Relaxed structures from a DFT study of O on As's site in InAs (F-43m)

They can include metastable forms and reference structures, such as a clean host or a free molecule. Learned potentials proposed many of the starting structures, and made any amorphous part.

A periodic cell (As26In27O, charge +1), relaxed in r2SCAN+rVV10:
54
Lattice="9.1235 0 -9.1235 0 9.1235 -9.1235 9.1235 9.1235 0" pbc="T T T"
In 9.291 9.284 -18.085
In 12.02 12.015 -18.099
O 10.648 10.62 -16.736
As 13.645 13.64 -16.731
As 16.783 16.776 -16.724
In 12.012 9.279 -15.359
In 9.254 12.035 -15.335
In 12.171 15.208 -15.203
As 10.641 7.647 -13.738
As 7.642 10.638 -13.727
As 13.64 10.648 -13.733
As 10.643 13.647 -13.723
As 16.723 13.689 -13.686
As 13.689 16.727 -13.688
In 9.124 3.049 -12.169
In 6.086 6.091 -12.166
In 9.13 9.125 -12.161
In 12.17 12.171 -12.162
As 10.647 10.645 -10.651
As 10.647 4.516 -10.604
As 7.603 7.604 -10.649
As 13.675 7.616 -10.633
As 4.518 10.642 -10.599
As 16.778 10.65 -10.594
As 7.612 13.68 -10.637
As 13.689 13.691 -10.65
As 10.653 16.775 -10.591
In 9.125 6.087 -9.13
In 6.09 9.124 -9.123
In 12.15 9.137 -9.11
In 9.133 12.155 -9.117
In 15.199 12.169 -9.125
In 12.166 15.196 -9.121
As 7.64 4.521 -7.61
As 10.645 7.592 -7.604
As 4.508 7.651 -7.611
As 7.6 10.644 -7.603
As 13.685 10.644 -7.606
As 10.644 13.678 -7.604
In 6.085 6.096 -6.075
In 9.142 9.139 -6.098
In 15.202 9.126 -6.088
In 6.088 12.171 -6.082
In 12.16 12.158 -6.086
In 9.127 15.198 -6.083
As 4.557 4.559 -4.573
As 7.615 7.617 -4.576
As 10.643 10.644 -4.559
In 3.045 0.003 -3.045
In 6.082 3.057 -3.038
In 3.057 6.09 -3.039
In 9.113 6.097 -3.036
In 6.088 9.112 -3.038
In 6.086 6.092 -0.011

A periodic cell (As26In27O, charge -1), relaxed in r2SCAN+rVV10:
54
Lattice="9.1235 0 -9.1235 0 9.1235 -9.1235 9.1235 9.1235 0" pbc="T T T"
In 9.303 9.283 -18.065
In 11.957 11.904 -18.073
O 10.613 10.579 -16.756
As 13.611 13.618 -16.811
As 16.759 16.769 -16.733
In 11.942 9.294 -15.43
In 9.297 11.908 -15.413
In 9.11 6.095 -15.187
In 6.087 9.124 -15.183
In 15.154 12.178 -15.225
In 12.16 15.149 -15.222
As 13.611 10.605 -13.762
As 10.566 13.624 -13.766
As 10.651 7.657 -13.732
As 7.633 10.666 -13.718
As 16.712 13.657 -13.693
As 13.663 16.697 -13.707
In 12.147 6.097 -12.177
In 3.064 9.124 -12.157
In 9.104 9.122 -12.172
In 15.195 9.16 -12.176
In 12.149 12.183 -12.223
In 15.203 15.202 -12.17
In 9.13 3.063 -12.128
As 13.682 7.61 -10.655
As 10.644 10.649 -10.665
As 13.68 13.659 -10.66
As 10.702 4.507 -10.586
As 7.613 7.575 -10.637
As 16.769 10.618 -10.601
As 4.532 10.669 -10.615
As 7.605 13.691 -10.649
As 10.637 16.769 -10.61
In 6.117 3.063 -9.118
In 9.128 6.035 -9.119
In 3.061 6.096 -9.138
In 15.21 6.096 -9.118
In 6.078 9.124 -9.147
In 12.158 9.132 -9.125
In 9.129 12.166 -9.124
As 10.643 7.589 -7.607
As 4.518 7.66 -7.599
As 7.59 10.649 -7.607
As 13.694 10.643 -7.609
As 10.641 13.701 -7.607
As 7.659 4.508 -7.545
In 6.068 6.099 -6.099
In 9.127 9.131 -6.091
In 12.154 12.158 -6.093
As 4.547 4.568 -4.577
As 7.594 7.612 -4.567
As 10.639 10.644 -4.551
In 6.077 3.055 -3.05
In 9.136 6.099 -3.044

A periodic cell (As26In27O, charge -3), relaxed in r2SCAN+rVV10:
54
Lattice="9.1235 0 -9.1235 0 9.1235 -9.1235 9.1235 9.1235 0" pbc="T T T"
In 15.218 15.233 -18.188
In 9.379 9.752 -17.814
As 16.795 16.812 -16.771
As 13.635 13.605 -16.749
In 11.747 9.754 -15.419
In 9.348 11.536 -15.418
In 9.09 6.141 -15.179
In 15.186 12.146 -15.174
In 12.061 15.069 -15.18
In 15.174 18.154 -15.19
As 10.685 7.687 -13.759
As 10.456 13.548 -13.758
As 7.583 10.559 -13.679
As 13.628 10.624 -13.707
As 16.714 13.688 -13.68
As 13.605 16.624 -13.695
In 12.118 6.106 -12.181
In 15.22 9.178 -12.178
In 12.132 12.212 -12.214
In 9.097 9.037 -12.145
In 18.202 12.138 -12.149
In 15.165 15.173 -12.128
In 9.204 15.266 -12.119
In 12.126 18.187 -12.125
As 4.713 10.584 -10.801
As 13.689 7.596 -10.652
As 10.621 10.633 -10.66
As 10.673 4.47 -10.608
As 7.608 7.503 -10.573
As 16.749 10.609 -10.59
As 7.612 13.722 -10.637
As 13.615 13.692 -10.589
As 10.521 16.898 -10.505
In 3.167 11.973 -9.235
In 6.118 3.076 -9.114
In 3.032 6.236 -9.106
In 6.045 9.068 -9.089
In 12.159 9.124 -9.132
In 9.133 12.182 -9.118
In 9.106 5.944 -9.039
O 2.46 10.123 -8.484
As 10.637 7.57 -7.606
As 7.602 10.636 -7.61
As 13.688 10.629 -7.593
As 10.638 13.732 -7.598
As 4.435 7.772 -7.477
As 7.674 4.415 -7.447
In 6.055 6.13 -6.165
In 9.104 9.097 -6.065
In 12.156 12.176 -6.093
As 4.557 4.591 -4.58
As 10.644 10.632 -4.562
As 7.587 7.573 -4.541
In 6.169 3.096 -3.125

A periodic cell (As26In27O, charge -2, atomic moments summing to 0.6 μB), relaxed in r2SCAN+rVV10:
54
Lattice="9.1235 0 -9.1235 0 9.1235 -9.1235 9.1235 9.1235 0" pbc="T T T"
In 15.222 15.226 -18.232
In 12.017 12.145 -18.111
In 9.549 9.295 -17.83
O 10.653 11.131 -16.731
As 13.677 13.659 -16.727
As 16.756 16.757 -16.743
In 11.714 9.316 -15.662
In 9.271 12.141 -15.366
In 15.129 12.081 -15.179
In 12.18 15.19 -15.198
In 18.197 15.206 -15.17
In 15.226 18.228 -15.209
As 13.53 10.46 -13.848
As 7.66 10.676 -13.758
As 10.649 7.643 -13.742
As 16.71 13.588 -13.686
As 10.65 13.659 -13.702
As 13.7 16.713 -13.678
In 12.199 12.083 -12.25
In 12.132 6.103 -12.202
In 9.114 9.105 -12.202
In 15.202 9.187 -12.176
In 15.206 15.14 -12.175
In 9.149 15.226 -12.156
In 3.051 9.104 -12.148
In 18.209 12.087 -12.1
As 7.583 7.593 -10.673
As 13.689 7.591 -10.668
As 10.633 10.633 -10.662
As 13.693 13.591 -10.671
As 7.594 13.686 -10.661
As 10.633 4.54 -10.647
As 4.504 10.679 -10.597
As 10.638 16.757 -10.621
As 16.866 10.47 -10.509
In 15.274 12.088 -9.169
In 12.212 15.21 -9.181
In 9.107 6.076 -9.149
In 6.059 9.11 -9.14
In 12.167 9.112 -9.141
In 9.131 12.18 -9.127
As 7.61 4.538 -7.624
As 4.515 7.65 -7.605
As 10.645 7.583 -7.612
As 7.599 10.635 -7.619
As 13.684 10.633 -7.608
As 10.64 13.722 -7.618
In 6.056 6.105 -6.126
In 9.117 9.11 -6.085
In 12.145 12.174 -6.105
As 4.556 4.563 -4.58
As 7.588 7.59 -4.564
As 10.647 10.631 -4.564
In 6.077 3.023 -3.06

A periodic cell (As26In27O, atomic moments summing to 0.5 μB), relaxed in r2SCAN+rVV10:
54
Lattice="9.1235 0 -9.1235 0 9.1235 -9.1235 9.1235 9.1235 0" pbc="T T T"
In 9.298 9.292 -18.07
In 11.986 11.957 -18.081
As 13.629 13.634 -16.776
O 10.637 10.613 -16.731
As 16.774 16.777 -16.731
In 11.976 9.294 -15.397
In 9.289 11.969 -15.374
In 9.118 6.085 -15.198
In 6.085 9.126 -15.199
In 15.183 12.183 -15.218
In 12.167 15.177 -15.21
As 13.63 10.633 -13.751
As 10.646 7.655 -13.738
As 7.638 10.658 -13.725
As 10.602 13.642 -13.739
As 16.72 13.674 -13.687
As 13.678 16.712 -13.698
In 6.083 6.086 -12.167
In 12.168 6.099 -12.175
In 3.056 9.123 -12.164
In 9.114 9.123 -12.17
In 15.204 9.141 -12.171
In 12.16 12.18 -12.194
In 9.133 3.06 -12.146
As 10.647 10.646 -10.662
As 13.688 13.672 -10.654
As 10.684 4.516 -10.596
As 7.609 7.59 -10.643
As 13.679 7.619 -10.646
As 16.779 10.635 -10.595
As 4.525 10.655 -10.609
As 7.608 13.682 -10.643
As 10.641 16.779 -10.595
In 6.107 3.059 -9.118
In 3.054 6.086 -9.135
In 9.133 6.066 -9.126
In 6.086 9.124 -9.134
In 12.153 9.137 -9.116
In 9.135 12.158 -9.121
As 7.662 4.517 -7.574
As 10.647 7.592 -7.603
As 4.512 7.656 -7.605
As 7.594 10.649 -7.605
As 13.693 10.646 -7.611
As 10.643 13.693 -7.609
In 6.079 6.096 -6.089
In 9.135 9.137 -6.095
In 12.153 12.154 -6.095
As 4.549 4.564 -4.582
As 7.603 7.618 -4.574
As 10.642 10.643 -4.554
In 6.075 3.06 -3.049
In 9.116 6.105 -3.036
In 6.089 6.1 -0.01

A periodic cell (As26In27O, charge +1), relaxed in r2SCAN+rVV10:
54
Lattice="9.1235 0 -9.1235 0 9.1235 -9.1235 9.1235 9.1235 0" pbc="T T T"
In 9.27 9.254 -18.004
As 13.791 13.748 -16.683
As 16.783 16.76 -16.66
O 10.442 10.403 -16.509
In 11.939 9.251 -15.34
In 9.277 11.911 -15.346
In 12.159 15.208 -15.196
In 15.177 18.23 -15.173
As 13.629 10.618 -13.757
As 10.635 13.606 -13.761
As 10.609 7.634 -13.716
As 7.654 10.6 -13.715
As 16.723 13.66 -13.658
As 13.672 16.704 -13.653
In 12.187 12.173 -12.186
In 9.168 15.228 -12.183
In 6.087 6.073 -12.142
In 9.114 9.101 -12.114
As 10.631 4.612 -10.711
As 4.654 10.626 -10.714
As 10.667 10.646 -10.665
As 7.66 13.707 -10.65
As 7.599 7.572 -10.605
As 13.71 7.63 -10.647
As 16.809 10.623 -10.571
As 13.693 13.668 -10.636
As 10.65 16.794 -10.563
In 6.121 3.053 -9.123
In 3.067 6.09 -9.125
In 9.149 6.082 -9.086
In 6.107 9.127 -9.087
In 12.188 9.157 -9.125
In 9.171 12.172 -9.133
As 7.693 4.485 -7.579
As 10.684 7.611 -7.614
As 4.498 7.675 -7.592
As 13.722 10.648 -7.605
As 7.648 10.65 -7.615
As 10.671 13.689 -7.603
In 3.084 3.055 -6.096
In 6.12 6.111 -6.106
In 9.165 9.129 -6.098
In 6.121 12.121 -6.071
In 9.131 15.157 -6.058
As 4.599 4.586 -4.588
As 7.639 7.619 -4.579
As 10.677 10.655 -4.586
In 6.183 3.094 -3.107
In 3.09 6.155 -3.101
In 6.112 9.135 -3.053
In 12.147 9.132 -3.038
In 9.14 12.125 -3.049
In 3.357 3.333 -0.271
In 6.178 6.163 -0.026

A periodic cell (As63In64O, charge +1), relaxed in r2SCAN+rVV10:
128
Lattice="-12.1647 0 12.1647 0 12.1647 12.1647 -12.1647 12.1647 0" pbc="T T T"
In -6.087 6.078 0.014
In -12.039 12.29 0.259
In -9.383 12.286 2.911
In -12.041 14.943 2.91
As -4.556 4.555 4.549
As -7.611 7.612 4.547
As -10.687 10.665 4.538
As -13.664 13.646 4.538
In -3.011 3.047 6.05
In -9.117 3.046 6.072
In -6.067 6.101 6.06
In -9.12 9.154 6.051
In -12.196 12.135 6.116
In -9.127 15.203 6.079
As -7.591 4.575 7.583
As -10.652 7.625 7.58
As -4.554 7.611 7.596
As -13.71 10.621 7.633
As -7.608 10.654 7.596
As -16.704 13.68 7.582
As -10.652 13.677 7.592
As -13.672 16.722 7.593
In -6.042 3.067 9.084
In -9.102 6.121 9.085
In -3.018 6.101 9.107
In -12.17 9.111 9.145
In -6.067 9.141 9.11
In -15.22 12.16 9.146
In -9.133 12.167 9.122
In -12.163 15.197 9.12
In -6.088 15.189 9.127
In -9.138 18.239 9.126
In -3.002 12.167 9.163
As -10.681 4.593 10.607
As -7.593 7.619 10.638
As -10.648 10.644 10.646
As -19.733 13.654 10.611
As -13.685 13.681 10.645
As -7.61 13.677 10.65
As -16.706 16.739 10.634
As -10.652 16.718 10.649
As -13.694 7.585 10.661
As -16.745 10.636 10.662
As -4.557 10.655 10.653
As -13.671 19.777 10.651
In -8.886 3.281 11.93
In -6.04 6.122 12.145
In -12.176 6.086 12.2
In -15.214 9.116 12.178
In -9.118 9.134 12.161
In -3.008 9.155 12.161
In -18.242 12.156 12.201
In -12.166 12.163 12.167
In -6.085 12.168 12.175
In -15.195 15.211 12.158
In -9.127 15.203 12.168
In -3.043 15.206 12.163
In -12.163 18.243 12.171
In -9.125 21.281 12.162
As -13.604 4.46 13.696
As -16.732 7.598 13.702
As -10.638 7.611 13.684
As -13.685 10.642 13.684
As -7.605 10.644 13.693
As -19.871 10.726 13.69
As -16.711 13.687 13.685
As -10.647 13.681 13.685
As -4.554 13.679 13.691
As -13.684 16.722 13.691
As -7.608 16.721 13.691
As -19.728 16.757 13.724
As -16.7 19.791 13.695
As -10.65 19.771 13.691
As -13.663 22.831 13.728
O -23.052 13.432 13.927
In -15.166 6.042 15.2
In -9.155 6.085 15.221
In -12.165 9.127 15.207
In -6.104 9.111 15.211
In -18.289 9.165 15.195
In -15.197 12.159 15.209
In -9.129 12.165 15.209
In -18.238 15.167 15.221
In -12.163 15.199 15.207
In -6.084 15.197 15.202
In -15.216 18.224 15.211
In -9.131 18.243 15.204
In -12.191 21.25 15.232
In -15.243 24.301 15.234
As -19.871 13.671 16.642
As -22.823 16.621 16.639
As -13.678 7.596 16.72
As -16.734 10.649 16.719
As -10.64 10.637 16.73
As -13.686 13.685 16.729
As -7.602 13.681 16.729
As -16.742 16.711 16.738
As -10.648 16.725 16.729
As -19.782 19.75 16.738
As -13.707 19.738 16.75
As -16.757 22.787 16.752
In -15.202 9.126 18.241
In -18.288 12.169 18.204
In -12.165 12.16 18.238
In -24.321 18.205 18.202
In -6.104 12.161 18.263
In -15.213 15.191 18.256
In -18.26 18.233 18.261
In -12.168 18.226 18.26
In -21.299 21.278 18.259
In -15.223 21.271 18.264
As -13.678 10.649 19.771
As -16.732 13.665 19.771
As -10.643 13.688 19.755
As -19.78 16.712 19.776
As -13.693 16.712 19.784
As -22.828 19.76 19.772
As -16.742 19.753 19.786
As -19.785 22.803 19.787
In -9.161 12.156 21.285
In -12.179 15.168 21.282
In -15.217 18.233 21.303
In -24.32 21.331 21.326
In -18.262 21.28 21.302
As -16.74 16.717 22.818
As -19.776 19.755 22.817
As -13.605 13.67 22.91
As -22.819 22.892 22.913

A periodic cell (As63In64O, atomic moments summing to 0.5 μB), relaxed in r2SCAN+rVV10:
128
Lattice="-12.1647 0 12.1647 0 12.1647 12.1647 -12.1647 12.1647 0" pbc="T T T"
In -6.076 6.085 0.008
In -6.079 3.04 3.041
In -15.204 12.158 3.051
As -10.649 10.705 4.497
As -13.627 13.686 4.501
As -4.556 4.56 4.562
As -7.608 7.611 4.558
In -9.13 9.159 6.049
In -9.124 3.039 6.087
In -12.157 6.085 6.088
In -6.081 6.089 6.083
In -15.206 9.121 6.085
In -18.243 12.168 6.086
In -12.174 12.159 6.079
In -15.174 15.201 6.053
As -7.601 4.559 7.608
As -10.629 7.605 7.605
As -4.561 7.612 7.604
As -13.683 10.639 7.609
As -7.608 10.653 7.599
As -16.725 13.696 7.604
As -10.646 13.688 7.593
As -13.683 16.727 7.6
In -12.163 3.049 9.137
In -15.2 6.08 9.129
In -3.04 6.092 9.125
In -18.244 9.122 9.125
In -12.158 9.118 9.128
In -6.081 9.133 9.124
In -21.278 12.157 9.128
In -15.206 12.168 9.123
In -9.129 12.173 9.123
In -12.163 15.204 9.121
In -6.081 15.204 9.123
In -9.128 18.249 9.119
In -9.123 6.052 9.155
In -18.277 15.199 9.157
As -7.604 7.604 10.649
As -16.72 10.639 10.647
As -10.643 10.647 10.647
As -13.683 13.685 10.646
As -7.603 13.687 10.646
As -16.73 16.727 10.647
As -10.644 16.726 10.644
As -10.629 4.496 10.711
As -13.677 7.596 10.652
As -4.556 10.654 10.652
As -19.828 13.686 10.705
As -13.679 19.776 10.652
In -15.193 3.047 12.166
In -12.162 6.065 12.166
In -15.201 9.118 12.171
In -9.126 9.124 12.171
In -18.25 12.16 12.156
In -12.163 12.166 12.166
In -6.08 12.172 12.173
In -15.208 15.204 12.167
In -9.123 15.208 12.166
In -18.279 18.216 12.17
In -12.161 18.248 12.169
In -15.174 21.322 12.173
In -24.148 12.336 12.347
In -21.47 15.005 12.347
As -13.619 4.496 13.698
As -16.724 7.606 13.7
As -10.643 7.594 13.687
As -13.682 10.647 13.686
As -7.602 10.646 13.688
As -19.832 10.706 13.681
O -22.807 13.647 13.687
As -16.735 13.687 13.685
As -10.643 13.686 13.686
As -4.55 13.687 13.69
As -19.837 16.659 13.67
As -13.685 16.726 13.686
As -7.6 16.728 13.687
As -16.73 19.768 13.674
As -10.644 19.776 13.686
As -13.625 22.872 13.685
In -21.472 12.333 15.023
In -24.153 15.01 15.028
In -15.173 6.053 15.205
In -12.158 9.124 15.203
In -6.085 9.117 15.205
In -18.282 9.159 15.199
In -15.205 12.173 15.201
In -9.122 12.168 15.207
In -18.263 15.212 15.203
In -12.162 15.208 15.207
In -21.287 18.228 15.206
In -15.211 18.248 15.201
In -9.126 18.249 15.203
In -12.175 21.29 15.21
As -13.681 7.604 16.725
As -10.641 10.646 16.728
As -16.731 10.654 16.721
As -19.837 13.68 16.657
As -13.682 13.687 16.727
As -7.6 13.685 16.73
As -22.824 16.66 16.658
As -16.73 16.72 16.723
As -10.642 16.727 16.73
As -19.772 19.758 16.723
As -13.685 19.763 16.729
As -16.729 22.804 16.729
In -15.205 9.133 18.249
In -18.282 12.175 18.212
In -12.156 12.172 18.25
In -21.29 15.212 18.232
In -15.206 15.203 18.248
In -24.325 18.217 18.216
In -18.248 18.243 18.246
In -21.291 21.282 18.246
As -13.678 10.654 19.774
As -16.729 13.678 19.766
As -10.64 13.687 19.781
As -19.771 16.722 19.765
As -13.681 16.725 19.769
As -22.822 19.768 19.766
As -16.725 19.761 19.77
As -19.765 22.805 19.765
In -15.174 12.175 21.32
In -24.322 21.322 21.321
As -16.725 16.725 22.813
As -19.765 19.764 22.81
As -13.619 13.681 22.875
As -22.81 22.872 22.87
In -21.285 21.29 24.321

A periodic cell (As26In27O, charge +1), relaxed in HSE06:
54
Lattice="9.1235 0 -9.1235 0 9.1235 -9.1235 9.1235 9.1235 0" pbc="T T T"
In 9.271 9.247 -18
As 13.781 13.745 -16.693
As 16.784 16.761 -16.662
O 10.416 10.383 -16.479
In 11.937 9.245 -15.335
In 9.27 11.914 -15.333
In 15.179 18.228 -15.177
As 13.632 10.627 -13.757
As 10.65 13.61 -13.757
As 10.608 7.632 -13.717
As 7.653 10.595 -13.714
As 16.727 13.659 -13.659
As 13.676 16.706 -13.654
In 12.189 12.17 -12.181
In 9.164 15.224 -12.181
In 6.09 6.072 -12.145
In 9.119 9.102 -12.117
As 10.644 4.616 -10.711
As 4.648 10.636 -10.708
As 10.666 10.645 -10.658
As 7.657 13.704 -10.65
As 7.6 7.579 -10.61
As 13.714 7.629 -10.646
As 16.815 10.628 -10.57
As 13.695 13.673 -10.637
As 10.657 16.796 -10.567
In 6.116 3.048 -9.128
In 3.065 6.087 -9.128
In 9.148 6.083 -9.095
In 6.106 9.13 -9.093
In 12.19 9.153 -9.124
In 9.169 12.172 -9.13
As 7.693 4.486 -7.591
As 10.681 7.61 -7.615
As 4.505 7.671 -7.599
As 13.72 10.647 -7.603
As 7.643 10.652 -7.613
As 10.669 13.691 -7.602
In 3.076 3.05 -6.097
In 6.12 6.104 -6.1
In 12.163 6.087 -6.076
In 9.166 9.134 -6.098
In 6.117 12.129 -6.075
In 9.128 15.158 -6.06
As 4.595 4.58 -4.59
As 7.642 7.623 -4.578
As 10.676 10.654 -4.576
In 6.181 3.09 -3.111
In 3.095 6.159 -3.107
In 6.112 9.136 -3.051
In 3.032 0.008 -3.038
In 9.144 12.13 -3.046
In 3.358 3.341 -0.281
In 6.179 6.162 -0.025

A periodic cell (As26In27O, net moment 1 μB), relaxed in HSE06:
54
Lattice="9.1235 0 -9.1235 0 9.1235 -9.1235 9.1235 9.1235 0" pbc="T T T"
In 9.295 9.285 -18.078
In 11.991 11.967 -18.082
As 13.633 13.637 -16.756
O 10.64 10.604 -16.735
As 16.772 16.776 -16.725
In 11.984 9.289 -15.391
In 9.288 11.973 -15.378
In 9.119 6.084 -15.202
In 6.081 9.124 -15.198
In 15.192 12.176 -15.217
In 12.163 15.187 -15.212
As 10.64 7.654 -13.737
As 13.631 10.642 -13.744
As 7.64 10.651 -13.729
As 10.619 13.64 -13.738
As 16.723 13.679 -13.689
As 13.68 16.713 -13.693
In 9.129 3.056 -12.154
In 6.085 6.085 -12.168
In 3.054 9.123 -12.167
In 9.113 9.124 -12.169
In 15.204 9.14 -12.17
In 12.16 12.177 -12.184
As 10.643 10.646 -10.655
As 13.687 13.681 -10.652
As 10.669 4.517 -10.6
As 7.609 7.592 -10.643
As 13.682 7.617 -10.648
As 16.777 10.644 -10.597
As 4.522 10.651 -10.608
As 7.605 13.69 -10.646
As 10.649 16.775 -10.601
In 6.096 3.055 -9.123
In 3.049 6.084 -9.132
In 9.129 6.066 -9.125
In 15.21 6.097 -9.129
In 6.085 9.126 -9.137
In 12.159 9.136 -9.12
In 9.128 12.164 -9.126
As 7.651 4.517 -7.585
As 10.645 7.601 -7.607
As 4.515 7.655 -7.612
As 7.601 10.646 -7.609
As 13.691 10.647 -7.606
As 10.643 13.689 -7.608
In 6.077 6.096 -6.088
In 9.133 9.136 -6.092
In 12.159 12.161 -6.091
As 4.556 4.564 -4.573
As 7.603 7.617 -4.569
As 10.645 10.646 -4.558
In 3.043 6.096 -3.052
In 6.08 3.052 -3.046
In 9.121 6.099 -3.04

A periodic cell (As26In27O, charge -1), relaxed in HSE06:
54
Lattice="9.1235 0 -9.1235 0 9.1235 -9.1235 9.1235 9.1235 0" pbc="T T T"
In 9.304 9.288 -18.064
In 11.958 11.913 -18.068
O 10.619 10.575 -16.751
As 13.619 13.626 -16.791
As 16.762 16.771 -16.734
In 11.95 9.295 -15.422
In 9.303 11.916 -15.414
In 9.108 6.091 -15.195
In 6.085 9.119 -15.19
In 15.163 12.175 -15.225
In 12.155 15.157 -15.221
As 13.622 10.617 -13.753
As 10.583 13.628 -13.755
As 10.644 7.652 -13.734
As 7.633 10.66 -13.725
As 16.714 13.663 -13.692
As 13.668 16.699 -13.703
In 12.145 6.096 -12.178
In 3.058 9.119 -12.161
In 9.104 9.122 -12.175
In 15.197 9.154 -12.175
In 12.15 12.177 -12.213
In 15.203 15.201 -12.17
In 9.125 3.055 -12.136
As 13.683 7.609 -10.654
As 10.64 10.647 -10.658
As 7.601 13.695 -10.651
As 13.68 13.664 -10.658
As 10.687 4.509 -10.594
As 7.611 7.58 -10.64
As 16.769 10.62 -10.6
As 4.526 10.66 -10.616
As 10.635 16.772 -10.608
In 6.11 3.055 -9.123
In 9.126 6.041 -9.122
In 3.053 6.093 -9.141
In 15.209 6.096 -9.117
In 6.076 9.122 -9.146
In 12.16 9.13 -9.126
In 9.123 12.17 -9.128
As 7.654 4.508 -7.561
As 10.641 7.595 -7.609
As 4.515 7.654 -7.607
As 7.596 10.646 -7.611
As 13.69 10.645 -7.606
As 10.642 13.697 -7.608
In 6.069 6.097 -6.103
In 9.126 9.13 -6.089
In 12.159 12.164 -6.088
As 4.555 4.57 -4.57
As 7.594 7.611 -4.567
As 10.642 10.645 -4.556
In 6.078 3.044 -3.048
In 9.135 6.098 -3.044

A periodic cell (As26In27O, charge -3), relaxed in HSE06:
54
Lattice="9.1235 0 -9.1235 0 9.1235 -9.1235 9.1235 9.1235 0" pbc="T T T"
In 15.217 15.218 -18.194
In 9.354 9.776 -17.799
As 16.797 16.791 -16.781
As 13.637 13.601 -16.749
In 11.726 9.791 -15.409
In 9.314 11.556 -15.387
In 9.085 6.132 -15.18
In 15.187 12.144 -15.17
In 12.078 15.072 -15.177
In 15.192 18.147 -15.205
As 10.688 7.676 -13.771
As 7.572 10.552 -13.666
As 13.633 10.622 -13.7
As 10.476 13.56 -13.747
As 16.717 13.684 -13.679
As 13.619 16.638 -13.7
In 12.117 6.101 -12.186
In 9.113 9.03 -12.158
In 15.223 9.164 -12.183
In 18.205 12.139 -12.151
In 12.14 12.208 -12.21
In 15.166 15.171 -12.133
In 9.218 15.27 -12.124
In 12.125 18.173 -12.127
As 4.702 10.574 -10.786
As 13.69 7.589 -10.652
As 10.627 10.629 -10.66
As 10.674 4.471 -10.61
As 7.614 7.511 -10.589
As 16.743 10.612 -10.602
As 7.619 13.722 -10.648
As 13.623 13.694 -10.589
As 10.518 16.898 -10.498
In 3.156 11.966 -9.225
In 6.126 3.077 -9.117
In 9.102 5.948 -9.052
In 3.032 6.233 -9.109
In 6.047 9.047 -9.089
In 12.163 9.118 -9.126
In 9.131 12.178 -9.12
O 2.411 10.196 -8.441
As 10.639 7.561 -7.604
As 7.596 10.632 -7.611
As 13.699 10.631 -7.596
As 10.64 13.728 -7.6
As 7.673 4.427 -7.457
As 4.428 7.77 -7.476
In 6.056 6.131 -6.178
In 9.11 9.099 -6.072
In 12.16 12.174 -6.093
As 4.565 4.594 -4.584
As 7.593 7.569 -4.552
As 10.648 10.631 -4.559
In 6.154 3.084 -3.111

A periodic cell (As26In27O, charge -2, net moment 1 μB), relaxed in HSE06:
54
Lattice="9.1235 0 -9.1235 0 9.1235 -9.1235 9.1235 9.1235 0" pbc="T T T"
In 15.219 15.215 -18.238
In 9.571 9.277 -17.812
O 10.651 11.311 -16.728
As 13.685 13.673 -16.716
As 16.756 16.73 -16.746
In 11.691 9.312 -15.686
In 15.124 12.079 -15.164
In 12.185 15.213 -15.195
In 18.203 15.192 -15.171
In 15.243 18.222 -15.221
As 13.534 10.444 -13.85
As 7.682 10.675 -13.779
As 10.656 7.617 -13.738
As 16.706 13.594 -13.684
As 10.665 13.673 -13.693
As 13.707 16.735 -13.674
In 12.217 12.077 -12.259
In 12.14 6.096 -12.194
In 9.124 9.093 -12.219
In 15.204 9.188 -12.177
In 6.081 12.115 -12.171
In 15.202 15.147 -12.175
In 9.142 15.215 -12.16
In 18.19 12.082 -12.101
In 12.156 18.219 -12.139
As 10.619 4.548 -10.66
As 7.575 7.61 -10.68
As 13.691 7.594 -10.664
As 10.64 10.632 -10.679
As 13.694 13.591 -10.673
As 7.597 13.667 -10.659
As 4.473 10.672 -10.573
As 10.636 16.726 -10.625
As 16.868 10.451 -10.512
In 9.097 6.085 -9.16
In 15.281 12.081 -9.19
In 12.207 15.187 -9.175
In 6.032 9.09 -9.131
In 12.168 9.12 -9.142
In 9.128 12.154 -9.128
In 11.995 3.074 -8.967
As 7.596 4.55 -7.635
As 4.515 7.614 -7.598
As 10.639 7.589 -7.617
As 7.575 10.63 -7.619
As 13.704 10.634 -7.617
As 10.641 13.694 -7.612
In 9.289 3.077 -6.259
In 6.061 6.096 -6.112
In 9.115 9.122 -6.09
In 12.163 12.162 -6.098
As 4.568 4.545 -4.561
As 7.595 7.595 -4.566
As 10.642 10.636 -4.556

A periodic cell (As26In27O, charge +1), relaxed in DD-RSH-CAM:
54
Lattice="9.1235 0 -9.1235 0 9.1235 -9.1235 9.1235 9.1235 0" pbc="T T T"
In 9.289 9.261 -17.975
As 13.778 13.748 -16.691
As 16.785 16.761 -16.668
O 10.395 10.362 -16.456
In 11.916 9.262 -15.348
In 9.289 11.892 -15.348
In 15.183 18.23 -15.179
As 13.626 10.62 -13.759
As 10.642 13.604 -13.759
As 10.614 7.635 -13.719
As 7.656 10.603 -13.715
As 16.727 13.658 -13.659
As 13.678 16.706 -13.658
In 12.191 12.17 -12.184
In 9.167 15.227 -12.179
In 6.09 6.071 -12.147
In 9.122 9.104 -12.12
As 10.641 4.624 -10.713
As 4.643 10.631 -10.702
As 10.67 10.647 -10.659
As 7.66 13.702 -10.654
As 7.6 7.582 -10.612
As 13.716 7.635 -10.648
As 16.824 10.625 -10.558
As 13.697 13.672 -10.636
As 10.655 16.803 -10.554
In 6.119 3.048 -9.127
In 3.069 6.089 -9.128
In 9.141 6.084 -9.092
In 6.105 9.126 -9.089
In 12.189 9.15 -9.124
In 9.168 12.169 -9.131
As 7.703 4.476 -7.584
As 10.678 7.612 -7.613
As 4.497 7.68 -7.592
As 13.72 10.647 -7.604
As 7.641 10.654 -7.611
As 10.668 13.694 -7.606
In 3.071 3.048 -6.102
In 6.123 6.102 -6.108
In 12.155 6.085 -6.072
In 9.163 9.136 -6.097
In 6.111 12.127 -6.072
In 9.126 15.157 -6.06
As 4.597 4.58 -4.598
As 7.642 7.62 -4.58
As 10.678 10.653 -4.576
In 6.176 3.089 -3.112
In 3.103 6.16 -3.114
In 6.119 9.136 -3.051
In 12.155 9.125 -3.038
In 9.142 12.127 -3.043
In 3.362 3.356 -0.295
In 6.18 6.159 -0.031
